Relaxed structures from a DFT study of As on O's site in ZrSiO4 (I41/amd)

They can include metastable forms and reference structures, such as a clean host or a free molecule. Learned potentials proposed many of the starting structures, and made any amorphous part.

A periodic cell (AsO167Si42Zr42, atomic moments summing to 0.6 μB), relaxed in r2SCAN:
252
Lattice="-13.2452 0 5.988 -6.6226 -13.2452 0 3.3113 3.3113 14.9701" pbc="T T T"
O -4.529 -8.242 0.326
Si -3.309 -4.983 0.744
O -6.585 -10.15 1.214
As -6.782 -12.916 1.297
O -9.827 -12.803 1.817
O -3.3 -6.197 1.821
O -3.327 -3.769 1.823
Zr -3.288 -1.682 2.245
Si -6.623 -4.918 2.255
Si -6.631 -11.155 2.457
O -7.846 -8.217 2.709
O -5.396 -8.196 2.709
O -1.255 -1.907 2.706
O -5.389 -1.636 2.671
O -12.02 -11.606 3.312
O -7.846 -4.931 3.319
O -5.406 -4.946 3.324
O -5.384 -11.281 3.467
O -7.87 -11.2 3.491
Zr -9.932 -4.972 3.738
Zr -3.321 -4.967 3.749
Si -6.612 -1.65 3.738
Zr -9.942 -11.572 3.77
Si -6.62 -8.206 3.776
O -9.986 -9.487 4.179
O -9.946 -7.053 4.177
O -3.301 -7.051 4.18
O -9.919 -2.883 4.154
O -3.357 -2.882 4.18
O -3.272 -0.434 4.156
O -0.012 -0.418 4.735
O -13.244 -9.544 4.804
O -13.248 -7.12 4.806
O -6.634 -6.995 4.846
O -6.617 -2.864 4.816
O -6.623 -0.436 4.815
O -6.599 -9.403 4.888
Zr -13.261 -11.617 5.247
Zr -13.249 -5.087 5.204
Si -9.926 -1.667 5.229
Si -3.313 -1.65 5.236
Zr -6.627 -11.547 5.308
Si -9.946 -8.272 5.25
Zr -6.627 -4.942 5.254
O -17.791 -11.557 5.637
O -15.353 -11.614 5.682
O -11.168 -11.601 5.671
O -8.731 -11.615 5.708
O -11.165 -4.989 5.662
O -8.723 -4.96 5.667
O -4.537 -4.967 5.673
O -2.094 -4.952 5.669
O -15.338 -8.308 6.308
O -11.164 -8.285 6.324
O -8.726 -8.275 6.323
O -4.522 -8.26 6.327
O -11.151 -1.735 6.292
O -2.093 -1.658 6.308
O -8.718 -1.643 6.313
O -4.532 -1.633 6.31
Zr -13.219 -2.017 6.63
Si -16.593 -11.587 6.737
Zr -13.252 -8.35 6.74
Si -9.943 -4.979 6.737
Si -3.314 -4.962 6.739
Zr -6.624 -1.66 6.74
Si -9.959 -11.6 6.757
Zr -6.627 -8.251 6.754
O -13.25 -3.95 7.14
O -13.252 -10.409 7.167
O -6.631 -10.371 7.179
O -13.253 -6.311 7.18
O -6.631 -6.175 7.178
O -6.629 -3.74 7.17
O -6.63 0.412 7.172
O -0.005 0.431 7.16
O -16.573 -10.369 7.812
O -9.952 -10.376 7.823
O -9.94 -6.197 7.811
O -3.307 -6.182 7.807
O -9.936 -3.764 7.814
O -3.32 -3.743 7.811
O -10.028 0.438 7.815
O -3.338 0.431 7.829
Si -13.253 -11.619 8.246
Zr -16.56 -8.277 8.244
Zr -9.943 -8.284 8.241
Zr -3.308 -8.279 8.226
Si -6.626 -4.959 8.245
Zr -9.95 -1.672 8.236
Zr -3.314 -1.656 8.235
Si -0.004 1.644 8.242
Si -13.252 -5.116 8.265
O -14.47 -8.319 8.668
O -12.028 -8.324 8.675
O -7.847 -8.281 8.664
O -5.405 -8.279 8.662
O -12.012 -1.841 8.66
O -7.854 -1.658 8.662
O -5.41 -1.664 8.659
O -1.222 -1.656 8.651
O -14.478 -11.607 9.306
O -12.036 -11.603 9.317
O -14.469 -5.029 9.324
O -12.028 -5.034 9.318
O -7.846 -4.964 9.313
O -5.405 -4.963 9.31
O -1.224 1.641 9.309
O 1.222 1.644 9.299
Si -13.251 -8.306 9.74
Si -6.625 -8.283 9.733
Zr -9.933 -4.973 9.734
Zr -3.311 -4.961 9.722
Si -13.25 -1.703 9.708
Si -6.631 -1.662 9.73
Si -0.002 -1.665 9.722
Zr -3.316 1.654 9.739
Zr -16.555 -11.578 9.758
O -3.313 -7.058 10.129
O -9.968 -0.439 10.145
O -16.533 -9.49 10.172
O -9.925 -9.503 10.163
O -9.93 -7.064 10.156
O -9.917 -2.886 10.165
O -3.314 -2.869 10.153
O -3.31 -0.432 10.154
O -13.252 -9.517 10.818
O -6.627 -9.508 10.8
O -13.249 -7.081 10.808
O -6.63 -7.061 10.803
O -13.223 -2.88 10.844
O -6.626 -2.878 10.804
O -6.627 -0.441 10.8
O 0.006 -0.447 10.796
Si -16.55 -8.269 11.238
Si -9.931 -8.28 11.23
Si -3.311 -8.286 11.185
Zr -13.248 -4.977 11.245
Zr -6.624 -4.968 11.229
Si -9.938 -1.656 11.224
Si -3.313 -1.65 11.225
Zr -6.617 1.645 11.235
Zr 0.006 1.644 11.221
O -4.532 -4.946 11.639
O -2.091 -4.945 11.638
O -17.77 -11.621 11.692
O -15.33 -11.603 11.656
O -11.155 -4.975 11.653
O -8.714 -4.978 11.651
O -4.525 1.659 11.655
O -2.085 1.668 11.651
O -4.54 -8.275 12.245
O -15.331 -8.276 12.311
O -11.15 -8.28 12.301
O -8.712 -8.277 12.305
O -11.154 -1.649 12.299
O -8.715 -1.646 12.294
O -4.532 -1.634 12.295
O -2.091 -1.642 12.293
Zr -13.24 -8.287 12.729
Zr -6.629 -8.279 12.718
Si -9.933 -4.974 12.72
Si -3.311 -4.918 12.705
Zr -13.247 -1.661 12.71
Zr -6.622 -1.659 12.719
Zr -0.006 -1.668 12.713
Si -9.917 1.642 12.739
Si -3.302 1.672 12.721
O -6.585 -10.377 13.15
O -13.244 -6.19 13.148
O -6.627 -6.181 13.142
O -6.619 -3.745 13.146
O -6.613 0.432 13.147
O -0.016 0.425 13.131
O -13.233 -10.376 13.152
O -13.247 -3.748 13.161
O -16.544 -10.376 13.797
O -9.927 -10.357 13.794
O -9.93 -6.191 13.796
O -3.311 -6.117 13.786
O -9.932 -3.753 13.786
O -3.311 -3.69 13.771
O -9.909 0.425 13.813
O -3.296 0.455 13.793
Zr -3.314 -8.198 14.09
Zr -9.931 -8.275 14.225
Si -13.245 -4.972 14.224
Si -6.621 -4.964 14.221
Zr -9.935 -1.67 14.216
Zr -3.309 -1.615 14.215
Si -6.609 1.65 14.221
Si 0.012 1.638 14.211
O -14.46 -8.283 14.648
O -12.021 -8.28 14.647
O -5.417 -8.195 14.597
O -12.028 -1.664 14.638
O -7.839 -1.671 14.64
O -1.216 -1.658 14.641
O -5.399 -1.646 14.644
O -7.842 -8.302 14.661
O -14.466 -4.978 15.293
O -12.023 -4.975 15.292
O -7.841 -4.971 15.29
O -5.403 -4.943 15.295
O 1.235 1.538 15.271
O -5.389 1.65 15.292
O -7.829 1.651 15.287
O -1.201 1.675 15.291
Si -13.24 -8.283 15.719
Si -6.603 -8.266 15.712
Zr -9.931 -4.977 15.709
Zr -3.31 -4.857 15.699
Si -6.621 -1.661 15.713
Zr -9.923 1.635 15.706
Zr -3.296 1.677 15.717
O -16.557 -9.514 16.121
O -9.941 -9.494 16.145
O -9.934 -7.062 16.146
O -9.937 -2.899 16.124
O -3.314 -2.815 16.143
O -9.933 -0.464 16.138
O -3.3 -0.394 16.149
O -13.235 -9.505 16.788
O -13.236 -7.064 16.791
O -6.622 -7.054 16.793
O -13.253 -2.885 16.782
O -6.614 -2.878 16.79
O -6.63 -0.442 16.784
Si -9.934 -8.279 17.22
Zr -13.246 -4.974 17.21
Zr -6.618 -4.963 17.222
Si -9.935 -1.688 17.202
Zr -6.613 1.649 17.205
O -11.156 -4.998 17.634
O -8.715 -4.985 17.631
O -11.151 1.606 17.601
O -8.703 1.606 17.596
O -4.522 1.663 17.641
O -15.324 -8.276 18.229
O -11.154 -8.286 18.294
O -11.156 -1.716 18.273
O -8.715 -1.718 18.273
Zr -13.245 -8.283 18.709
Si -9.934 -5.019 18.697
Si -9.925 1.619 18.666
O -13.257 -6.191 19.136
O -13.239 -3.756 19.129
O -6.636 2.869 19.135
O -9.922 0.333 19.69
O -9.915 2.83 19.707
Si -13.247 -4.971 20.209
O -12.022 -1.681 20.626

A periodic cell (AsO167Si42Zr42, charge +2, atomic moments summing to 0.7 μB), relaxed in r2SCAN:
252
Lattice="-13.2452 0 5.988 -6.6226 -13.2452 0 3.3113 3.3113 14.9701" pbc="T T T"
O -4.533 -8.267 0.32
Si -3.31 -5.023 0.737
O -6.553 -10.275 1.147
As -7.492 -12.993 1.435
O -9.351 -12.834 1.643
O -3.305 -6.225 1.821
O -3.333 -3.81 1.832
Zr -3.35 -1.805 2.242
Si -6.623 -4.933 2.255
Si -6.7 -11.177 2.454
O -7.84 -8.286 2.699
O -5.407 -8.246 2.681
O -1.276 -1.791 2.726
O -5.398 -1.633 2.669
O -11.973 -11.657 3.288
O -5.403 -4.959 3.323
O -7.846 -4.937 3.319
O -5.426 -11.475 3.365
O -7.894 -11.145 3.533
Zr -9.932 -4.956 3.74
Si -6.626 -1.649 3.74
Si -6.613 -8.232 3.772
Zr -3.323 -5.006 3.766
Zr -9.957 -11.509 3.879
O -3.298 -0.415 4.097
O -10.003 -9.461 4.202
O -3.31 -7.074 4.172
O -9.93 -7.04 4.17
O -9.925 -2.871 4.158
O -3.353 -2.877 4.166
O -13.223 -9.551 4.802
O -13.251 -7.121 4.807
O -6.637 -7.01 4.827
O -6.615 -2.864 4.812
O -6.631 -0.431 4.812
O -0.031 -0.395 4.764
O -6.547 -9.43 4.879
Zr -13.248 -5.085 5.199
Si -9.905 -1.653 5.226
Si -3.313 -1.622 5.211
Zr -13.276 -11.617 5.261
Zr -6.615 -11.548 5.334
Si -9.945 -8.236 5.267
Zr -6.631 -4.947 5.251
O -17.841 -11.651 5.693
O -15.376 -11.6 5.664
O -11.171 -11.579 5.697
O -8.741 -11.605 5.734
O -11.169 -4.981 5.663
O -4.534 -4.972 5.665
O -2.096 -4.958 5.659
O -8.726 -4.948 5.668
O -15.337 -8.319 6.307
O -11.161 -8.253 6.336
O -8.716 -8.27 6.321
O -4.52 -8.262 6.327
O -11.14 -1.672 6.286
O -8.706 -1.647 6.317
O -4.528 -1.609 6.291
O -2.091 -1.631 6.281
Zr -13.173 -1.984 6.62
Si -16.595 -11.606 6.741
Zr -13.248 -8.341 6.745
Si -9.947 -4.967 6.739
Si -3.312 -4.96 6.735
Zr -6.611 -1.662 6.74
Si -9.963 -11.588 6.795
Zr -6.616 -8.249 6.756
O -13.261 -10.405 7.167
O -6.624 -10.369 7.19
O -13.261 -6.286 7.166
O -6.63 -6.173 7.169
O -13.256 -3.904 7.15
O -6.623 -3.739 7.164
O -6.639 0.421 7.168
O -0.001 0.437 7.173
O -16.587 -10.384 7.807
O -9.957 -10.361 7.844
O -9.934 -6.182 7.817
O -3.304 -6.178 7.804
O -9.967 -3.742 7.807
O -3.317 -3.734 7.799
O -9.978 0.426 7.819
O -3.345 0.436 7.846
Zr -16.554 -8.301 8.238
Zr -3.301 -8.276 8.214
Si -6.626 -4.957 8.24
Zr -9.925 -1.661 8.241
Zr -3.313 -1.65 8.233
Si -13.254 -11.614 8.251
Zr -9.936 -8.271 8.255
Si -13.256 -5.097 8.258
Si -0.003 1.649 8.259
O -1.222 -1.659 8.647
O -12.073 -1.643 8.595
O -14.471 -8.317 8.668
O -12.028 -8.31 8.672
O -7.84 -8.281 8.663
O -5.396 -8.277 8.662
O -7.848 -1.659 8.665
O -5.406 -1.659 8.653
O -14.481 -11.604 9.31
O -12.036 -11.599 9.321
O -14.478 -5.012 9.313
O -12.033 -5.019 9.31
O -7.848 -4.953 9.308
O -5.405 -4.963 9.307
O -1.224 1.648 9.322
O 1.22 1.647 9.319
Zr -16.549 -11.593 9.745
Si -13.249 -8.302 9.74
Si -6.619 -8.283 9.728
Zr -9.934 -4.969 9.736
Zr -3.31 -4.955 9.713
Si -13.244 -1.662 9.732
Si -6.621 -1.658 9.732
Si -0.003 -1.664 9.722
Zr -3.316 1.66 9.757
O -3.295 -7.049 10.126
O -9.962 -2.871 10.148
O -3.317 -2.867 10.148
O -9.961 -0.439 10.149
O -16.562 -9.51 10.163
O -9.923 -9.494 10.176
O -9.924 -7.057 10.166
O -3.307 -0.43 10.163
O -13.246 -9.513 10.818
O -6.619 -9.5 10.81
O -13.249 -7.074 10.805
O -6.624 -7.064 10.804
O -13.201 -2.871 10.809
O -6.621 -2.876 10.806
O -6.623 -0.439 10.803
O 0.004 -0.447 10.798
Si -16.555 -8.29 11.235
Si -9.927 -8.274 11.242
Si -3.295 -8.277 11.17
Zr -13.243 -4.979 11.237
Zr -6.625 -4.961 11.225
Si -9.946 -1.656 11.229
Si -3.315 -1.652 11.226
Zr -6.62 1.646 11.239
Zr 0.007 1.64 11.229
O -8.714 -4.963 11.648
O -4.532 -4.95 11.642
O -2.087 -4.935 11.633
O 2.098 1.648 11.65
O -17.772 -11.606 11.666
O -15.337 -11.603 11.651
O -11.152 -4.974 11.654
O -4.524 1.657 11.662
O -2.079 1.68 11.664
O -4.51 -8.272 12.25
O -15.33 -8.289 12.299
O -11.144 -8.274 12.313
O -8.706 -8.277 12.322
O -8.721 -1.661 12.293
O -2.095 -1.659 12.299
O -11.164 -1.642 12.301
O -4.531 -1.645 12.303
Zr -13.24 -8.285 12.723
Zr -6.626 -8.282 12.685
Si -9.93 -4.972 12.723
Si -3.306 -4.916 12.697
Zr -13.249 -1.66 12.724
Zr -6.626 -1.659 12.722
Zr -0.008 -1.676 12.71
Si -9.925 1.645 12.733
Si -3.301 1.67 12.728
O -13.242 -6.187 13.142
O -6.641 -6.194 13.145
O -13.25 -3.748 13.145
O -6.621 0.43 13.148
O -0.046 0.421 13.127
O -13.238 -10.375 13.152
O -6.549 -10.37 13.185
O -6.61 -3.751 13.153
O -16.553 -10.377 13.794
O -9.927 -10.361 13.806
O -9.915 -6.192 13.799
O -3.285 -6.143 13.76
O -9.931 -3.754 13.794
O -3.315 -3.717 13.793
O -9.924 0.428 13.806
O -3.29 0.453 13.802
Zr -3.28 -8.182 14.063
Zr -9.937 -8.276 14.232
Si -13.243 -4.969 14.217
Si -6.617 -4.972 14.22
Zr -9.936 -1.665 14.219
Zr -3.315 -1.625 14.214
Si -6.62 1.649 14.218
Si 0.013 1.619 14.215
O -14.453 -8.28 14.64
O -12.012 -8.278 14.645
O -5.354 -8.1 14.576
O -12.029 -1.664 14.64
O -7.841 -1.668 14.641
O -1.22 -1.678 14.643
O -5.398 -1.645 14.648
O -7.806 -8.359 14.696
O -14.461 -4.97 15.289
O -12.022 -4.974 15.288
O -7.828 -4.981 15.303
O -5.396 -4.99 15.299
O 1.234 1.439 15.273
O -7.835 1.649 15.292
O -5.399 1.648 15.29
O -1.188 1.697 15.319
Si -13.236 -8.28 15.71
Si -6.548 -8.183 15.665
Zr -9.933 -4.972 15.709
Zr -3.301 -4.88 15.707
Si -6.623 -1.656 15.712
Zr -9.927 1.643 15.708
Zr -3.322 1.668 15.71
O -16.54 -9.505 16.116
O -9.937 -9.503 16.145
O -9.906 -7.068 16.147
O -9.937 -2.892 16.13
O -9.929 -0.448 16.148
O -3.291 -0.409 16.146
O -3.322 -2.84 16.151
O -13.226 -9.498 16.787
O -13.229 -7.066 16.789
O -6.639 -7.1 16.84
O -13.25 -2.883 16.785
O -6.606 -2.879 16.785
O -6.634 -0.441 16.79
Si -9.909 -8.287 17.217
Zr -13.245 -4.972 17.204
Zr -6.625 -4.941 17.224
Si -9.934 -1.678 17.205
Zr -6.62 1.65 17.201
O -11.153 -5.008 17.635
O -8.709 -4.982 17.633
O -8.702 1.665 17.622
O -4.526 1.658 17.633
O -15.322 -8.266 18.244
O -11.126 -8.277 18.297
O -11.153 -1.698 18.282
O -8.713 -1.713 18.278
Zr -13.218 -8.288 18.689
Si -9.931 -5.022 18.698
Si -9.917 1.657 18.691
O -13.273 -6.214 19.143
O -13.235 -3.768 19.13
O -6.609 2.879 19.129
O -9.89 0.364 19.705
O -9.908 2.857 19.788
Si -13.246 -4.985 20.206
O -12.021 -1.688 20.629

A periodic cell (AsO167Si42Zr42, charge +4, atomic moments summing to 0.7 μB), relaxed in r2SCAN:
252
Lattice="-13.2452 0 5.988 -6.6226 -13.2452 0 3.3113 3.3113 14.9701" pbc="T T T"
O -4.542 -8.263 0.35
Si -3.316 -5.03 0.736
O -6.58 -10.289 1.18
O -9.512 -12.765 1.709
As -7.649 -12.693 1.77
O -3.337 -6.237 1.822
O -3.326 -3.81 1.823
Si -6.616 -4.945 2.242
Zr -3.36 -1.808 2.247
O -7.884 -8.096 2.6
O -5.512 -8.66 2.695
O -1.248 -1.857 2.703
O -5.401 -1.631 2.668
Si -6.282 -10.376 2.776
O -7.746 -11.509 3.099
O -11.992 -11.647 3.277
O -7.834 -4.984 3.316
O -5.407 -4.981 3.327
Si -6.748 -8.164 3.721
Zr -9.938 -4.945 3.739
Si -6.63 -1.642 3.736
Zr -10.01 -11.518 3.806
Zr -3.32 -5.014 3.76
O -3.397 -7.114 4.141
O -3.27 -0.429 4.085
O -9.898 -9.476 4.16
O -9.937 -7.046 4.16
O -9.925 -2.869 4.172
O -3.353 -2.889 4.163
O -6.802 -9.707 4.347
O -13.223 -9.538 4.797
O -13.249 -7.106 4.808
O -6.614 -2.867 4.802
O -0.025 -0.457 4.755
O -6.625 -0.427 4.81
O -6.578 -7.108 4.868
Si -9.907 -8.255 5.242
Zr -13.244 -5.049 5.203
Zr -6.629 -4.92 5.24
Si -9.915 -1.65 5.241
Si -3.299 -1.634 5.207
Zr -6.552 -11.733 5.326
Zr -13.281 -11.608 5.258
O -8.691 -11.601 5.598
O -2.109 -4.994 5.645
O -17.848 -11.649 5.721
O -15.373 -11.591 5.66
O -11.129 -11.569 5.651
O -11.159 -4.979 5.658
O -8.712 -4.97 5.659
O -4.545 -4.986 5.657
O -4.587 -8.359 6.287
O -15.338 -8.313 6.309
O -11.123 -8.287 6.311
O -8.65 -8.291 6.272
O -11.146 -1.663 6.311
O -8.702 -1.658 6.318
O -4.517 -1.609 6.28
O -2.07 -1.649 6.269
Si -16.584 -11.618 6.746
Si -9.891 -11.584 6.723
Zr -13.226 -8.324 6.716
Si -9.937 -4.978 6.731
Si -3.321 -4.975 6.729
Zr -13.187 -1.917 6.717
Zr -6.605 -1.645 6.733
Zr -6.615 -8.211 6.857
O -6.608 -10.371 7.091
O -13.24 -3.865 7.147
O -6.623 -3.733 7.144
O -13.237 -10.391 7.15
O -13.247 -6.267 7.152
O -6.631 -6.163 7.174
O -6.612 0.437 7.151
O 0.021 0.433 7.167
O -16.572 -10.386 7.805
O -9.882 -10.361 7.781
O -9.921 -6.203 7.797
O -3.338 -6.197 7.794
O -9.954 -3.755 7.802
O -3.312 -3.743 7.785
O -9.916 0.415 7.82
O -3.265 0.441 7.782
Si -13.207 -11.599 8.235
Si -6.597 -11.562 8.229
Zr -16.489 -8.318 8.225
Zr -9.941 -8.282 8.242
Zr -3.291 -8.284 8.231
Si -13.252 -5.079 8.244
Si -6.632 -4.932 8.238
Zr -9.901 -1.674 8.239
Zr -3.303 -1.649 8.216
O -12.023 -8.314 8.649
O -12.062 -1.654 8.61
O -1.211 -1.662 8.647
O -5.393 -1.643 8.639
O -14.459 -8.315 8.652
O -7.832 -8.274 8.671
O -5.405 -8.269 8.675
O -7.83 -1.651 8.656
O -14.426 -11.595 9.303
O -11.985 -11.59 9.293
O -18.562 -11.525 9.316
O -14.483 -5.024 9.294
O -12.033 -5.019 9.301
O -7.854 -4.944 9.301
O -5.412 -4.947 9.298
O -1.194 1.687 9.291
O 1.241 1.688 9.302
Zr -16.464 -11.63 9.748
Zr -9.903 -11.587 9.722
Si -13.235 -8.312 9.728
Zr -9.941 -4.977 9.729
Zr -3.323 -4.952 9.704
Si -13.239 -1.737 9.732
Si 0.002 -1.655 9.733
Si -6.604 -1.645 9.725
Si -6.62 -8.272 9.756
O -9.927 -9.498 10.146
O -9.94 -7.066 10.148
O -3.307 -7.046 10.14
O -9.96 -2.88 10.146
O -3.314 -2.861 10.139
O -3.294 -0.424 10.133
O -16.542 -9.535 10.152
O -9.948 -0.453 10.153
O -13.246 -9.521 10.805
O -6.617 -9.491 10.82
O -13.255 -7.087 10.791
O -6.627 -7.048 10.809
O -13.195 -2.918 10.821
O -6.613 -2.862 10.795
O -6.609 -0.427 10.797
O 0.013 -0.428 10.8
Si -16.588 -8.319 11.226
Si -9.942 -8.282 11.225
Si -3.307 -8.265 11.199
Zr -13.245 -5.013 11.232
Zr -6.643 -4.942 11.215
Si -9.942 -1.671 11.232
Si -3.308 -1.639 11.21
Zr -6.582 1.647 11.241
Zr 0.024 1.654 11.236
O -11.165 -4.983 11.647
O -8.73 -4.96 11.64
O -4.552 -4.95 11.627
O -2.1 -4.936 11.625
O -4.502 1.663 11.649
O -2.059 1.673 11.65
O -17.754 -11.618 11.682
O -15.314 -11.61 11.657
O 2.103 1.702 11.694
O -15.368 -8.271 12.293
O -11.163 -8.286 12.297
O -8.723 -8.276 12.303
O -4.519 -8.269 12.285
O -8.719 -1.664 12.295
O -11.167 -1.644 12.299
O -4.523 -1.626 12.291
O -2.089 -1.634 12.29
Zr -13.257 -8.296 12.717
Zr -6.646 -8.265 12.688
Si -9.945 -4.968 12.718
Si -3.325 -4.915 12.669
Zr -0.001 -1.662 12.721
Zr -6.622 -1.645 12.715
Si -9.896 1.644 12.747
Si -3.282 1.678 12.716
Zr -13.239 -1.72 12.754
O -13.256 -6.207 13.139
O -6.675 -6.18 13.136
O -13.262 -3.775 13.15
O -6.635 -3.734 13.133
O -13.246 -10.373 13.155
O -6.58 -10.343 13.184
O -6.609 0.438 13.155
O 0.02 0.443 13.167
O -16.531 -10.371 13.801
O -9.914 -10.358 13.799
O -9.936 -6.186 13.795
O -3.311 -6.131 13.756
O -9.953 -3.748 13.79
O -3.33 -3.709 13.762
O -9.911 0.431 13.819
O -3.28 0.464 13.799
Zr -3.295 -8.177 14.122
Zr -9.966 -8.271 14.216
Si -13.261 -4.995 14.221
Si -6.66 -4.953 14.194
Zr -9.926 -1.656 14.225
Zr -3.306 -1.601 14.196
Si -6.621 1.656 14.229
Si 0.033 1.666 14.231
O -14.465 -8.28 14.642
O -12.031 -8.278 14.643
O -5.39 -8.101 14.596
O -12.026 -1.667 14.645
O -1.219 -1.669 14.635
O -7.835 -1.637 14.637
O -7.852 -8.321 14.671
O -5.385 -1.65 14.652
O -14.479 -4.985 15.287
O -12.042 -4.981 15.291
O -5.431 -4.975 15.26
O -7.861 -4.95 15.289
O 1.262 1.632 15.322
O -7.835 1.657 15.313
O -5.397 1.661 15.296
O -1.174 1.685 15.329
Si -6.615 -8.134 15.648
Zr -3.354 -4.868 15.592
Si -13.248 -8.276 15.718
Zr -9.967 -4.963 15.703
Si -6.619 -1.627 15.708
Zr -9.917 1.658 15.74
Zr -3.326 1.674 15.706
O -16.544 -9.489 16.132
O -9.947 -9.498 16.14
O -9.928 -7.057 16.144
O -9.935 -2.877 16.136
O -3.297 -0.418 16.142
O -3.251 -2.87 16.152
O -9.935 -0.427 16.164
O -13.24 -9.489 16.799
O -13.246 -7.062 16.797
O -6.675 -7.045 16.819
O -13.25 -2.873 16.796
O -6.637 -2.851 16.779
O -6.62 -0.422 16.797
Si -9.94 -8.28 17.205
Zr -13.26 -4.966 17.211
Zr -6.689 -4.896 17.189
Si -9.936 -1.662 17.212
Zr -6.624 1.665 17.224
O -11.172 -4.992 17.638
O -8.728 -4.976 17.634
O -4.53 1.663 17.635
O -8.709 1.716 17.688
O -15.344 -8.261 18.288
O -11.137 -8.271 18.301
O -11.15 -1.678 18.295
O -8.716 -1.682 18.288
Zr -13.232 -8.281 18.701
Si -9.952 -5.004 18.698
Si -9.928 1.706 18.761
O -13.252 -3.758 19.142
O -6.611 2.887 19.15
O -13.293 -6.204 19.154
O -9.911 0.418 19.779
O -9.944 2.89 19.916
Si -13.262 -4.976 20.216
O -12.016 -1.691 20.644
